Relaxed structures: B

The amount of S in B was varied, by putting it in place of one B atom (7-fold site) in cells of 48 and 12 atoms. In each cell the atoms and the lattice relaxed.

B (R-3m), relaxed in vdW-DF3-opt2 (Quantum ESPRESSO):
{"group": "R-3m", "cell": {"a": 4.891, "c": 12.509}, "sites": [["B", "18h", 0.0606, 0.5303, 0.8089], ["B", "18h", 0.0957, 0.5478, 0.0581]]}
